Relaxed structures: CaNi2P2O8

One point defect at a time was put into CaNi2P2O8: O vacancy (1-fold site); O vacancy (3-fold site); Ca vacancy. The perfect cell has 52 atoms. Its lattice was held, and the atoms relaxed.

CaNi2P2O8 (R-3), spin-polarized, relaxed in r2SCAN:
{"group": "R-3", "cell": {"a": 4.742, "c": 21.221}, "sites": [["Ca", "3a", 0, 0, 0], ["Ni", "6c", 0, 0, 0.1707], ["O", "6c", 0, 0, 0.3473], ["O", "18f", 0.0149, 0.6502, 0.2243], ["P", "6c", 0, 0, 0.4182]]}

CaNi2P2O8 (R-3), spin-polarized, relaxed in PBEsol:
{"group": "R-3", "cell": {"a": 4.716, "c": 21.264}, "sites": [["Ca", "3a", 0, 0, 0], ["Ni", "6c", 0, 0, 0.1702], ["O", "6c", 0, 0, 0.3473], ["O", "18f", 0.0114, 0.6514, 0.2243], ["P", "6c", 0, 0, 0.4185]]}

A neutral O vacancy (1-fold site) in CaNi2P2O8 (R-3), 52-atom cell, spin-polarized, relaxed in r2SCAN:
{"group": "R3", "cell": {"a": 9.484, "c": 21.221}, "sites": [["Ca", "3a", 0, 0, 0.5032], ["Ca", "9b", 0.0184, 0.5007, 0.4967], ["Ni", "3a", 0, 0, 0.3311], ["Ni", "3a", 0, 0, 0.668], ["Ni", "9b", 0.003, 0.5002, 0.6717], ["Ni", "9b", 0.167, 0.833, 0.6625], ["O", "3a", 0, 0, 0.848], ["O", "9b", 0.0068, 0.3252, 0.2757], ["O", "9b", 0.0071, 0.8262, 0.278], ["O", "9b", 0.0084, 0.8489, 0.9423], ["O", "9b", 0.0148, 0.1743, 0.3918], ["O", "9b", 0.0163, 0.6743, 0.3908], ["O", "9b", 0.0165, 0.506, 0.847], ["O", "9b", 0.1604, 0.4855, 0.3905], ["O", "9b", 0.1617, 0.0112, 0.0585], ["O", "9b", 0.1671, 0.3355, 0.4858], ["O", "9b", 0.175, 0.6842, 0.2725], ["P", "3a", 0, 0, 0.0886], ["P", "3a", 0, 0, 0.9195], ["P", "9b", 0.0002, 0.5005, 0.0813], ["P", "9b", 0.0056, 0.5021, 0.9179]]}

A neutral O vacancy (1-fold site) in CaNi2P2O8 (R-3), 52-atom cell, spin-polarized, relaxed in PBEsol:
{"group": "R3", "cell": {"a": 9.432, "c": 21.264}, "sites": [["Ca", "3a", 0, 0, 0.5053], ["Ca", "9b", 0.0209, 0.4973, 0.4962], ["Ni", "3a", 0, 0, 0.3318], ["Ni", "3a", 0, 0, 0.667], ["Ni", "9b", 0.0002, 0.4995, 0.3296], ["Ni", "9b", 0.0034, 0.4999, 0.6713], ["O", "3a", 0, 0, 0.8485], ["O", "9b", 0.0041, 0.3256, 0.2756], ["O", "9b", 0.0058, 0.827, 0.2785], ["O", "9b", 0.0073, 0.8464, 0.9428], ["O", "9b", 0.0125, 0.1727, 0.3917], ["O", "9b", 0.0134, 0.672, 0.3906], ["O", "9b", 0.0214, 0.5058, 0.8468], ["O", "9b", 0.1616, 0.4877, 0.3905], ["O", "9b", 0.1639, 0.0112, 0.0594], ["O", "9b", 0.1674, 0.8322, 0.4856], ["O", "9b", 0.1745, 0.158, 0.6045], ["P", "3a", 0, 0, 0.0884], ["P", "3a", 0, 0, 0.9204], ["P", "9b", 0.0007, 0.5015, 0.0808], ["P", "9b", 0.0071, 0.5021, 0.9179]]}

A neutral Ca vacancy in CaNi2P2O8 (R-3), 52-atom cell, spin-polarized, relaxed in r2SCAN:
{"group": "R3", "cell": {"a": 9.484, "c": 21.221}, "sites": [["Ca", "9b", 0.1587, 0.3485, 0.3335], ["Ni", "3a", 0, 0, 0.1656], ["Ni", "3a", 0, 0, 0.8347], ["Ni", "9b", 0.0016, 0.4998, 0.1712], ["Ni", "9b", 0.1664, 0.8319, 0.1619], ["O", "3a", 0, 0, 0.3476], ["O", "3a", 0, 0, 0.651], ["O", "9b", 0.0066, 0.8309, 0.7832], ["O", "9b", 0.0078, 0.3247, 0.7729], ["O", "9b", 0.0095, 0.85, 0.4433], ["O", "9b", 0.0127, 0.1751, 0.8878], ["O", "9b", 0.0154, 0.6761, 0.8942], ["O", "9b", 0.027, 0.5306, 0.3498], ["O", "9b", 0.1472, 0.3448, 0.9838], ["O", "9b", 0.1598, 0.009, 0.5568], ["O", "9b", 0.1602, 0.4849, 0.8847], ["O", "9b", 0.1668, 0.682, 0.7777], ["P", "3a", 0, 0, 0.418], ["P", "3a", 0, 0, 0.5805], ["P", "9b", 0.0037, 0.5056, 0.4193], ["P", "9b", 0.1638, 0.335, 0.9141]]}

A neutral Ca vacancy in CaNi2P2O8 (R-3), 52-atom cell, spin-polarized, relaxed in PBEsol (doubtful):
{"group": "R3", "cell": {"a": 9.432, "c": 21.264}, "sites": [["Ca", "9b", 0.1593, 0.3455, 0.3352], ["Ni", "3a", 0, 0, 0.1641], ["Ni", "3a", 0, 0, 0.8345], ["Ni", "9b", 0.0031, 0.5005, 0.1711], ["Ni", "9b", 0.167, 0.8316, 0.1629], ["O", "3a", 0, 0, 0.3484], ["O", "3a", 0, 0, 0.6525], ["O", "9b", 0.0045, 0.8286, 0.7822], ["O", "9b", 0.0068, 0.3263, 0.7728], ["O", "9b", 0.0082, 0.8475, 0.444], ["O", "9b", 0.0129, 0.6729, 0.8941], ["O", "9b", 0.013, 0.1769, 0.8867], ["O", "9b", 0.0223, 0.5285, 0.3495], ["O", "9b", 0.1508, 0.3516, 0.9829], ["O", "9b", 0.1617, 0.0091, 0.558], ["O", "9b", 0.1643, 0.4906, 0.8828], ["O", "9b", 0.1673, 0.6779, 0.7782], ["P", "3a", 0, 0, 0.4189], ["P", "3a", 0, 0, 0.5816], ["P", "9b", 0.0029, 0.5055, 0.4195], ["P", "9b", 0.165, 0.3361, 0.9135]]}
